Trigonal PtMoSe4 from first principles

The starting structure is that of PtSe2 (P-3m1), with 1/2 of the Pt replaced by Mo in one ordered arrangement.

How was it computed?
rev-vdW-DF2: plane-wave DFT (VASP), gave the structure

Computing times, on virtual CPUs of a shared server
Method | k-points | One run
rev-vdW-DF2 (VASP) | 13×13×4 | not given
r2SCAN (GPAW) | 13×13×4 | 6 min on 6 CPUs
One run is the wall time to compute the 6-atom cell from scratch, at fixed geometry with those k-points, plus any analysis of its bands, orbitals and charges, which differs between methods.

A machine-learned potential finds that this structure, once disturbed, distorts and gains at least 80 meV per atom. The density of states is a broadened average over interpolated bands, and can be 20% or more from the value at the Fermi level itself. The orbitals' densities at the program's own Fermi level add up to more than the rev-vdW-DF2 density of states. Two such values in three are over 10% too low, and some by half. A review of the runs doubts the density of states, as the average over energy may be far from the value at the Fermi level itself, and can even change the other way.

What does the calculation predict?
Property | rev-vdW-DF2
Formation energy (eV/atom) | −0.338
Volume per atom (Å³) | 21.10
Density of states at E_F (states/eV per atom) | 0.26

It has no band gap in rev-vdW-DF2, and the states at the Fermi level are mainly Mo d and Se p. The tight-binding model GFN1-xTB disagrees on the density of states at E_F, giving 0.58 states/eV per atom.

Where are the atoms?
The crystal is trigonal (P-3m1). Its primitive cell in POSCAR format:
PtMoSe4
1.0
3.5734 0 0
-1.7867 3.0946 0
0 0 11.4471
Se Mo Pt
4 1 1
Direct
0.6667 0.3333 0.3766
0.3333 0.6667 0.1369
0.6667 0.3333 0.8631
0.3333 0.6667 0.6234
0 0 0
0 0 0.5